Relaxed structures: Cd5HgS6

Films of Cd5HgS6 with (010) faces were cut to different thicknesses. Each has the bulk's composition, and bare surfaces. Indices refer to the conventional cell of the ordered crystal (Cm). On the cubic axes of the simpler crystal in which Cd and Hg aren't told apart, (010) is of the type {110}. The in-plane lattice was held at the bulk's, and all atoms relaxed.

Cd5HgS6 (Cm), relaxed in r2SCAN (VASP):
{"group": "Cm", "cell": {"a": 7.216, "b": 12.499, "c": 7.216, "beta": 109.47}, "sites": [["Cd", "2a", 0.4993, 0, 0.5006], ["Cd", "4b", 0.0006, 0.1669, 0.5006], ["Cd", "4b", 0.4998, 0.1666, 0.9992], ["Hg", "2a", 0.4999, 0.5, 0], ["S", "2a", 0.374, 0.5, 0.622], ["S", "2a", 0.3778, 0, 0.126], ["S", "4b", 0.3741, 0.332, 0.126], ["S", "4b", 0.375, 0.1666, 0.625]]}

Cd5HgS6 (Cm), relaxed in PBE (Quantum ESPRESSO):
{"group": "Cm", "cell": {"a": 7.282, "b": 12.612, "c": 7.282, "beta": 109.47}, "sites": [["Cd", "2a", 0.4993, 0, 0.5006], ["Cd", "4b", 0.0006, 0.1669, 0.5005], ["Cd", "4b", 0.4997, 0.1666, 0.9992], ["Hg", "2a", 0, 0, 0], ["S", "2a", 0.374, 0.5, 0.6218], ["S", "2a", 0.378, 0, 0.1261], ["S", "4b", 0.374, 0.3319, 0.126], ["S", "4b", 0.375, 0.1666, 0.6251]]}

The (010) surface of Cd5HgS6 (Cm), 6.3 Å film, relaxed in r2SCAN (VASP):
12
Lattice="7.2169 0.0001 0 -2.4063 6.8039 0 0 0 17.2393" pbc="T T F"
S 2.41 0.848 6.416
S 4.772 4.28 6.356
Cd 2.577 3.258 6.91
Cd -2.213 6.69 6.91
Cd 3.482 0.089 8.62
S 5.903 0.952 8.62
Hg 5.723 3.607 8.62
S 1.069 4.323 8.62
Cd 2.577 3.258 10.33
Cd -2.213 6.69 10.33
S 2.41 0.848 10.823
S 4.772 4.28 10.883

The (010) surface of Cd5HgS6 (Cm), 6.3 Å film, relaxed in PBE (Quantum ESPRESSO):
12
Lattice="7.282 0.0002 0 -2.428 6.8654 0 0 0 17.2393" pbc="T T F"
S 4.814 4.32 6.346
S 2.421 0.862 6.4
Cd 2.6 3.292 6.889
Cd -2.237 6.749 6.889
Cd 3.507 0.095 8.62
S 5.953 0.951 8.62
Hg 5.807 3.617 8.62
S 1.088 4.368 8.62
Cd 2.6 3.292 10.351
Cd -2.237 6.749 10.351
S 2.421 0.862 10.84
S 4.814 4.32 10.893

The (010) surface of Cd5HgS6 (Cm), 12.6 Å film, relaxed in r2SCAN (VASP):
24
Lattice="7.2169 0.0002 0 -2.4063 6.8039 0 0 0 23.5429" pbc="T T F"
S 4.774 4.281 6.335
S 2.424 0.836 6.417
Cd 2.651 3.211 7.046
Cd -2.146 6.638 7.054
Hg 5.925 3.463 8.411
Cd 3.553 0.039 8.53
S 5.952 0.895 8.717
S 1.141 4.295 8.709
S 2.352 0.885 10.667
S 4.752 4.298 10.655
Cd 7.16 0.042 10.837
Cd 2.354 3.437 10.818
Cd 3.557 0.035 12.725
Cd 5.957 3.444 12.706
S 5.955 0.896 12.888
S 1.148 4.287 12.876
S 2.345 0.893 14.834
S 4.749 4.297 14.825
Cd 2.35 3.441 15.013
Hg 7.128 0.061 15.132
Cd -0.943 3.236 16.489
Cd 1.448 6.613 16.497
S 1.221 4.238 17.126
S 5.977 0.879 17.208

The (010) surface of Cd5HgS6 (Cm), 12.6 Å film, relaxed in PBE (Quantum ESPRESSO):
24
Lattice="7.282 0.0002 0 -2.428 6.8654 0 0 0 23.5429" pbc="T T F"
S 4.821 4.316 6.304
S 2.441 0.848 6.38
Cd 2.67 3.247 6.993
Cd -2.172 6.699 6.998
Hg 5.987 3.489 8.4
Cd 3.582 0.042 8.509
S 6.006 0.897 8.681
S 1.157 4.336 8.677
S 2.372 0.895 10.665
S 4.796 4.335 10.658
Cd 7.225 0.039 10.819
Cd 2.377 3.469 10.805
Cd 3.591 0.037 12.737
Cd 6.011 3.472 12.724
S 6.01 0.903 12.885
S 1.158 4.327 12.877
S 2.371 0.904 14.866
S 4.792 4.33 14.862
Cd 2.368 3.474 15.034
Hg 7.201 0.056 15.143
Cd -0.958 3.267 16.545
Cd 1.456 6.679 16.549
S 6.035 0.883 17.239
S 1.227 4.281 17.163

The (010) surface of Cd5HgS6 (Cm), 18.9 Å film, relaxed in r2SCAN (VASP):
36
Lattice="7.2169 0.0002 0 -2.4063 6.8039 0 0 0 29.8465" pbc="T T F"
S 4.805 4.256 6.372
S 2.455 0.816 6.453
Cd 2.672 3.196 7.063
Cd -2.122 6.621 7.058
Hg 5.929 3.462 8.477
Cd 3.569 0.028 8.58
S 5.973 0.881 8.716
S 1.16 4.281 8.721
S 2.381 0.868 10.722
S 4.778 4.276 10.718
Cd 7.19 0.023 10.808
Cd 2.373 3.421 10.815
Cd 3.559 0.031 12.82
S 5.958 0.893 12.84
Cd 5.964 3.443 12.81
S 1.152 4.286 12.857
Hg 7.184 0.02 14.923
S 2.389 0.883 14.923
Cd 2.364 3.432 14.923
S 4.776 4.256 14.923
Cd 3.559 0.031 17.026
S 5.958 0.893 17.007
Cd 5.964 3.443 17.036
S 1.152 4.286 16.989
Cd 7.19 0.023 19.038
Cd 2.373 3.421 19.032
S 2.381 0.868 19.125
S 4.778 4.276 19.128
S 5.973 0.881 21.131
S 1.16 4.281 21.125
Cd 3.569 0.028 21.266
Hg 5.929 3.462 21.37
Cd 2.672 3.196 22.784
Cd -2.122 6.621 22.788
S 2.455 0.816 23.394
S 4.805 4.256 23.475

The (010) surface of Cd5HgS6 (Cm), 18.9 Å film, relaxed in PBE (Quantum ESPRESSO):
36
Lattice="7.282 0.0002 0 -2.428 6.8654 0 0 0 29.8465" pbc="T T F"
S 4.85 4.293 6.307
S 2.468 0.83 6.38
Cd 2.69 3.232 6.978
Cd -2.15 6.683 6.973
Hg 5.994 3.485 8.428
Cd 3.599 0.03 8.52
S 6.026 0.883 8.653
S 1.176 4.323 8.66
S 2.401 0.877 10.684
S 4.821 4.314 10.685
Cd 7.256 0.021 10.767
Cd 2.397 3.452 10.775
Cd 3.592 0.031 12.8
S 6.013 0.9 12.816
Cd 6.019 3.472 12.794
S 1.163 4.324 12.836
Hg 7.249 0.022 14.923
S 2.412 0.891 14.923
Cd 2.385 3.463 14.923
S 4.818 4.294 14.923
Cd 3.592 0.031 17.046
S 6.013 0.9 17.03
S 1.163 4.324 17.011
Cd 6.019 3.472 17.053
Cd 7.256 0.021 19.079
Cd 2.397 3.452 19.071
S 2.401 0.877 19.162
S 4.821 4.314 19.162
S 6.026 0.883 21.193
S 1.176 4.323 21.187
Cd 3.599 0.03 21.327
Hg 5.994 3.485 21.419
Cd 2.69 3.232 22.868
Cd -2.15 6.683 22.873
S 2.468 0.83 23.467
S 4.85 4.293 23.54
